Relaxed structures: Zr2Ti2VC5

In Zr2Ti2VC5, one C atom in 20 (next to 3 Ti and 3 Zr) was replaced by B, Si or P. All runs used one cell of 40 atoms, in which the atoms and the lattice relaxed.

Zr2Ti2VC5 (R-3m), relaxed in r2SCAN (our DFT code):
{"group": "R-3m", "cell": {"a": 3.157, "c": 38.386}, "sites": [["C", "3a", 0, 0, 0], ["C", "6c", 0, 0, 0.1965], ["C", "6c", 0, 0, 0.4062], ["Ti", "6c", 0, 0, 0.1049], ["V", "3b", 0, 0, 0.5], ["Zr", "6c", 0, 0, 0.2969]]}

Zr2Ti2VC5 (R-3m), relaxed in PBEsol (our DFT code):
{"group": "R-3m", "cell": {"a": 3.131, "c": 38.065}, "sites": [["C", "3a", 0, 0, 0], ["C", "6c", 0, 0, 0.1964], ["C", "6c", 0, 0, 0.4064], ["Ti", "6c", 0, 0, 0.105], ["V", "3b", 0, 0, 0.5], ["Zr", "6c", 0, 0, 0.2968]]}

Zr2Ti2VC5 (R-3m), relaxed in SOGGA (VASP):
{"group": "R-3m", "cell": {"a": 3.126, "c": 37.989}, "sites": [["C", "3a", 0, 0, 0], ["C", "6c", 0, 0, 0.1964], ["C", "6c", 0, 0, 0.4065], ["Ti", "6c", 0, 0, 0.1051], ["V", "3b", 0, 0, 0.5], ["Zr", "6c", 0, 0, 0.2968]]}

Zr2Ti2VC5 (R-3m), relaxed in HSE06 (our DFT code):
{"group": "R-3m", "cell": {"a": 3.138, "c": 38.178}, "sites": [["C", "3a", 0, 0, 0], ["C", "6c", 0, 0, 0.1963], ["C", "6c", 0, 0, 0.4064], ["Ti", "6c", 0, 0, 0.105], ["V", "3b", 0, 0, 0.5], ["Zr", "6c", 0, 0, 0.2969]]}

B substituting for C (next to 3 Ti and 3 Zr) in Zr2Ti2VC5 (R-3m), 1 in 20, relaxed in r2SCAN (our DFT code):
{"group": "R3m", "cell": {"a": 6.327, "c": 38.442}, "sites": [["B", "3a", 0, 0, 0.907], ["C", "3a", 0, 0, 0.0936], ["C", "3a", 0, 0, 0.3034], ["C", "3a", 0, 0, 0.4998], ["C", "3a", 0, 0, 0.6964], ["C", "9b", 0.001, 0.5005, 0.6965], ["C", "9b", 0.0019, 0.501, 0.3038], ["C", "9b", 0.1667, 0.3335, 0.2396], ["C", "9b", 0.1668, 0.3336, 0.4269], ["C", "9b", 0.167, 0.334, 0.833], ["Ti", "3a", 0, 0, 0.3949], ["Ti", "3a", 0, 0, 0.6044], ["Ti", "9b", 0.167, 0.3339, 0.7286], ["Ti", "9b", 0.1704, 0.3408, 0.9389], ["V", "3a", 0, 0, 0.0002], ["V", "9b", 0.1697, 0.3394, 0.3334], ["Zr", "3a", 0, 0, 0.2031], ["Zr", "3a", 0, 0, 0.7969], ["Zr", "9b", 0.0005, 0.5003, 0.7968], ["Zr", "9b", 0.0028, 0.5014, 0.2025]]}

B substituting for C (next to 3 Ti and 3 Zr) in Zr2Ti2VC5 (R-3m), 1 in 20, relaxed in PBEsol (our DFT code):
{"group": "R3m", "cell": {"a": 6.276, "c": 38.103}, "sites": [["B", "3a", 0, 0, 0.9072], ["C", "3a", 0, 0, 0.0935], ["C", "3a", 0, 0, 0.3035], ["C", "3a", 0, 0, 0.4999], ["C", "3a", 0, 0, 0.6964], ["C", "9b", 0.0005, 0.5003, 0.6965], ["C", "9b", 0.0013, 0.5006, 0.3038], ["C", "9b", 0.1667, 0.3334, 0.2398], ["C", "9b", 0.1668, 0.3335, 0.4267], ["C", "9b", 0.1669, 0.3339, 0.833], ["Ti", "3a", 0, 0, 0.3948], ["Ti", "3a", 0, 0, 0.6046], ["Ti", "9b", 0.167, 0.334, 0.7284], ["Ti", "9b", 0.1706, 0.3413, 0.9391], ["V", "3a", 0, 0, 0], ["V", "9b", 0.1695, 0.339, 0.3335], ["Zr", "3a", 0, 0, 0.2032], ["Zr", "3a", 0, 0, 0.7968], ["Zr", "9b", 0.0006, 0.5003, 0.7966], ["Zr", "9b", 0.0032, 0.5016, 0.2025]]}

B substituting for C (next to 3 Ti and 3 Zr) in Zr2Ti2VC5 (R-3m), 1 in 20, relaxed in SOGGA (VASP):
{"group": "R3m", "cell": {"a": 6.264, "c": 38.024}, "sites": [["B", "3a", 0, 0, 0.0927], ["C", "3a", 0, 0, 0.3036], ["C", "3a", 0, 0, 0.5001], ["C", "3a", 0, 0, 0.6964], ["C", "3a", 0, 0, 0.9066], ["C", "9b", 0.0001, 0.5, 0.0935], ["C", "9b", 0.0002, 0.5001, 0.9067], ["C", "9b", 0.0005, 0.5003, 0.5003], ["C", "9b", 0.1669, 0.3338, 0.6369], ["C", "9b", 0.1673, 0.3346, 0.0295], ["Ti", "3a", 0, 0, 0.3953], ["Ti", "3a", 0, 0, 0.6053], ["Ti", "9b", 0.0006, 0.5003, 0.605], ["Ti", "9b", 0.008, 0.504, 0.3942], ["V", "3a", 0, 0, 0], ["V", "9b", 0.0055, 0.5028, 0.9998], ["Zr", "3a", 0, 0, 0.2032], ["Zr", "3a", 0, 0, 0.7968], ["Zr", "9b", 0.1669, 0.3339, 0.5367], ["Zr", "9b", 0.1683, 0.3366, 0.1308]]}

B substituting for C (next to 3 Ti and 3 Zr) in Zr2Ti2VC5 (R-3m), 1 in 20, relaxed in HSE06 (our DFT code):
{"group": "R3m", "cell": {"a": 6.288, "c": 38.245}, "sites": [["B", "3a", 0, 0, 0.5928], ["C", "3a", 0, 0, 0.0003], ["C", "3a", 0, 0, 0.1965], ["C", "3a", 0, 0, 0.4066], ["C", "3a", 0, 0, 0.8038], ["C", "9b", 0.0002, 0.5001, 0.4066], ["C", "9b", 0.0002, 0.5001, 0.5935], ["C", "9b", 0.0007, 0.5003, 0.0004], ["C", "9b", 0.1674, 0.3347, 0.137], ["C", "9b", 0.1678, 0.3355, 0.5293], ["Ti", "3a", 0, 0, 0.1051], ["Ti", "3a", 0, 0, 0.8957], ["Ti", "9b", 0.0008, 0.5004, 0.1047], ["Ti", "9b", 0.0077, 0.5039, 0.8944], ["V", "3a", 0, 0, 0.4998], ["V", "9b", 0.0065, 0.5033, 0.5], ["Zr", "3a", 0, 0, 0.2969], ["Zr", "3a", 0, 0, 0.703], ["Zr", "9b", 0.1669, 0.3338, 0.0365], ["Zr", "9b", 0.1681, 0.3361, 0.6308]]}

Si substituting for C (next to 3 Ti and 3 Zr) in Zr2Ti2VC5 (R-3m), 1 in 20, relaxed in r2SCAN (our DFT code):
{"group": "R3m", "cell": {"a": 6.368, "c": 38.712}, "sites": [["C", "3a", 0, 0, 0.0018], ["C", "3a", 0, 0, 0.195], ["C", "3a", 0, 0, 0.4065], ["C", "3a", 0, 0, 0.8032], ["C", "9b", 0.0003, 0.5001, 0.4066], ["C", "9b", 0.0004, 0.5002, 0.5938], ["C", "9b", 0.0014, 0.5007, 0.0009], ["C", "9b", 0.1683, 0.3366, 0.1364], ["C", "9b", 0.1692, 0.3384, 0.5288], ["Si", "3a", 0, 0, 0.5916], ["Ti", "3a", 0, 0, 0.1056], ["Ti", "3a", 0, 0, 0.8961], ["Ti", "9b", 0.0007, 0.5003, 0.1048], ["Ti", "9b", 0.0238, 0.5119, 0.892], ["V", "3a", 0, 0, 0.4984], ["V", "9b", 0.0139, 0.5069, 0.4992], ["Zr", "3a", 0, 0, 0.297], ["Zr", "3a", 0, 0, 0.704], ["Zr", "9b", 0.1675, 0.335, 0.0378], ["Zr", "9b", 0.1719, 0.3439, 0.6333]]}

Si substituting for C (next to 3 Ti and 3 Zr) in Zr2Ti2VC5 (R-3m), 1 in 20, relaxed in PBEsol (our DFT code):
{"group": "R3m", "cell": {"a": 6.314, "c": 38.385}, "sites": [["C", "3a", 0, 0, 0.1969], ["C", "3a", 0, 0, 0.5933], ["C", "3a", 0, 0, 0.8054], ["C", "3a", 0, 0, 0.9981], ["C", "9b", 0.0025, 0.5012, 0.1968], ["C", "9b", 0.0041, 0.5021, 0.8044], ["C", "9b", 0.1668, 0.3335, 0.9265], ["C", "9b", 0.1668, 0.3335, 0.7397], ["C", "9b", 0.1673, 0.3346, 0.3324], ["Si", "3a", 0, 0, 0.4086], ["Ti", "3a", 0, 0, 0.1042], ["Ti", "3a", 0, 0, 0.8944], ["Ti", "9b", 0.167, 0.3339, 0.2284], ["Ti", "9b", 0.1789, 0.3578, 0.4415], ["V", "3a", 0, 0, 0.5013], ["V", "9b", 0.1732, 0.3464, 0.8343], ["Zr", "3a", 0, 0, 0.2959], ["Zr", "3a", 0, 0, 0.703], ["Zr", "9b", 0.0017, 0.5009, 0.2955], ["Zr", "9b", 0.0111, 0.5056, 0.7001]]}

Si substituting for C (next to 3 Ti and 3 Zr) in Zr2Ti2VC5 (R-3m), 1 in 20, relaxed in SOGGA (VASP):
{"group": "R3m", "cell": {"a": 6.302, "c": 38.298}, "sites": [["C", "3a", 0, 0, 0.0932], ["C", "3a", 0, 0, 0.3056], ["C", "3a", 0, 0, 0.4981], ["C", "3a", 0, 0, 0.6969], ["C", "9b", 0.0022, 0.5011, 0.6967], ["C", "9b", 0.0037, 0.5019, 0.3044], ["C", "9b", 0.1667, 0.3335, 0.4265], ["C", "9b", 0.1667, 0.3335, 0.2398], ["C", "9b", 0.1673, 0.3346, 0.8324], ["Si", "3a", 0, 0, 0.9087], ["Ti", "3a", 0, 0, 0.3944], ["Ti", "3a", 0, 0, 0.6044], ["Ti", "9b", 0.167, 0.334, 0.7283], ["Ti", "9b", 0.179, 0.3581, 0.9416], ["V", "3a", 0, 0, 0.0012], ["V", "9b", 0.1728, 0.3457, 0.3344], ["Zr", "3a", 0, 0, 0.203], ["Zr", "3a", 0, 0, 0.7959], ["Zr", "9b", 0.0017, 0.5009, 0.7954], ["Zr", "9b", 0.0112, 0.5056, 0.2001]]}

Si substituting for C (next to 3 Ti and 3 Zr) in Zr2Ti2VC5 (R-3m), 1 in 20, relaxed in HSE06 (our DFT code):
{"group": "R3m", "cell": {"a": 6.33, "c": 38.496}, "sites": [["C", "3a", 0, 0, 0.0933], ["C", "3a", 0, 0, 0.3051], ["C", "3a", 0, 0, 0.4982], ["C", "3a", 0, 0, 0.6966], ["C", "9b", 0.0039, 0.502, 0.6967], ["C", "9b", 0.0053, 0.5027, 0.3046], ["C", "9b", 0.1667, 0.3334, 0.4265], ["C", "9b", 0.1669, 0.3339, 0.2397], ["C", "9b", 0.1674, 0.3347, 0.8324], ["Si", "3a", 0, 0, 0.9086], ["Ti", "3a", 0, 0, 0.3944], ["Ti", "3a", 0, 0, 0.6038], ["Ti", "9b", 0.1671, 0.3341, 0.7285], ["Ti", "9b", 0.1788, 0.3575, 0.9415], ["V", "3a", 0, 0, 0.0017], ["V", "9b", 0.1742, 0.3484, 0.3342], ["Zr", "3a", 0, 0, 0.203], ["Zr", "3a", 0, 0, 0.7959], ["Zr", "9b", 0.0017, 0.5008, 0.7955], ["Zr", "9b", 0.0105, 0.5052, 0.2001]]}

P substituting for C (next to 3 Ti and 3 Zr) in Zr2Ti2VC5 (R-3m), 1 in 20, relaxed in r2SCAN (our DFT code):
{"group": "R3m", "cell": {"a": 6.365, "c": 38.653}, "sites": [["C", "3a", 0, 0, 0.303], ["C", "3a", 0, 0, 0.5016], ["C", "3a", 0, 0, 0.6949], ["C", "3a", 0, 0, 0.9063], ["C", "9b", 0.0006, 0.5003, 0.5007], ["C", "9b", 0.1667, 0.3334, 0.2398], ["C", "9b", 0.1667, 0.3335, 0.4272], ["C", "9b", 0.1679, 0.3359, 0.6364], ["C", "9b", 0.1688, 0.3376, 0.029], ["P", "3a", 0, 0, 0.0923], ["Ti", "3a", 0, 0, 0.3955], ["Ti", "3a", 0, 0, 0.6055], ["Ti", "9b", 0.0202, 0.5101, 0.3924], ["Ti", "9b", 0.1667, 0.3333, 0.9382], ["V", "3a", 0, 0, 0.9984], ["V", "9b", 0.0102, 0.5051, 0.9991], ["Zr", "3a", 0, 0, 0.2041], ["Zr", "3a", 0, 0, 0.7971], ["Zr", "9b", 0.1674, 0.3348, 0.5379], ["Zr", "9b", 0.1716, 0.3431, 0.1331]]}

P substituting for C (next to 3 Ti and 3 Zr) in Zr2Ti2VC5 (R-3m), 1 in 20, relaxed in PBEsol (our DFT code):
{"group": "R3m", "cell": {"a": 6.311, "c": 38.339}, "sites": [["C", "3a", 0, 0, 0.0017], ["C", "3a", 0, 0, 0.1945], ["C", "3a", 0, 0, 0.4066], ["C", "3a", 0, 0, 0.803], ["C", "9b", 0.0007, 0.5004, 0.0007], ["C", "9b", 0.1667, 0.3334, 0.7401], ["C", "9b", 0.1667, 0.3335, 0.927], ["C", "9b", 0.1677, 0.3354, 0.1366], ["C", "9b", 0.1685, 0.337, 0.529], ["P", "3a", 0, 0, 0.5921], ["Ti", "3a", 0, 0, 0.1055], ["Ti", "3a", 0, 0, 0.8952], ["Ti", "9b", 0.0204, 0.5102, 0.8923], ["Ti", "9b", 0.1667, 0.3334, 0.4383], ["V", "3a", 0, 0, 0.4986], ["V", "9b", 0.0091, 0.5045, 0.499], ["Zr", "3a", 0, 0, 0.2971], ["Zr", "3a", 0, 0, 0.7041], ["Zr", "9b", 0.1674, 0.3348, 0.0379], ["Zr", "9b", 0.1716, 0.3432, 0.633]]}

P substituting for C (next to 3 Ti and 3 Zr) in Zr2Ti2VC5 (R-3m), 1 in 20, relaxed in SOGGA (VASP):
{"group": "R3m", "cell": {"a": 6.299, "c": 38.258}, "sites": [["C", "3a", 0, 0, 0.303], ["C", "3a", 0, 0, 0.5017], ["C", "3a", 0, 0, 0.6944], ["C", "3a", 0, 0, 0.9067], ["C", "9b", 0.0007, 0.5004, 0.5007], ["C", "9b", 0.1667, 0.3334, 0.2401], ["C", "9b", 0.1667, 0.3334, 0.4269], ["C", "9b", 0.1675, 0.335, 0.6366], ["C", "9b", 0.1682, 0.3364, 0.029], ["P", "3a", 0, 0, 0.0921], ["Ti", "3a", 0, 0, 0.3951], ["Ti", "3a", 0, 0, 0.6054], ["Ti", "9b", 0.0001, 0.5, 0.6051], ["Ti", "9b", 0.0205, 0.5102, 0.3923], ["V", "3a", 0, 0, 0.9988], ["V", "9b", 0.008, 0.504, 0.999], ["Zr", "3a", 0, 0, 0.2042], ["Zr", "3a", 0, 0, 0.7971], ["Zr", "9b", 0.1674, 0.3348, 0.5379], ["Zr", "9b", 0.1716, 0.3432, 0.133]]}

P substituting for C (next to 3 Ti and 3 Zr) in Zr2Ti2VC5 (R-3m), 1 in 20, relaxed in HSE06 (our DFT code):
{"group": "R3m", "cell": {"a": 6.326, "c": 38.43}, "sites": [["C", "3a", 0, 0, 0.3032], ["C", "3a", 0, 0, 0.5015], ["C", "3a", 0, 0, 0.6947], ["C", "3a", 0, 0, 0.9065], ["C", "9b", 0.0006, 0.5003, 0.5006], ["C", "9b", 0.1667, 0.3333, 0.24], ["C", "9b", 0.1667, 0.3334, 0.427], ["C", "9b", 0.168, 0.336, 0.6366], ["C", "9b", 0.1688, 0.3375, 0.0289], ["P", "3a", 0, 0, 0.0921], ["Ti", "3a", 0, 0, 0.3954], ["Ti", "3a", 0, 0, 0.6055], ["Ti", "9b", 0.0002, 0.5001, 0.605], ["Ti", "9b", 0.0204, 0.5102, 0.3923], ["V", "3a", 0, 0, 0.9984], ["V", "9b", 0.0105, 0.5052, 0.9991], ["Zr", "3a", 0, 0, 0.2042], ["Zr", "3a", 0, 0, 0.7971], ["Zr", "9b", 0.1674, 0.3348, 0.538], ["Zr", "9b", 0.1715, 0.3431, 0.1331]]}
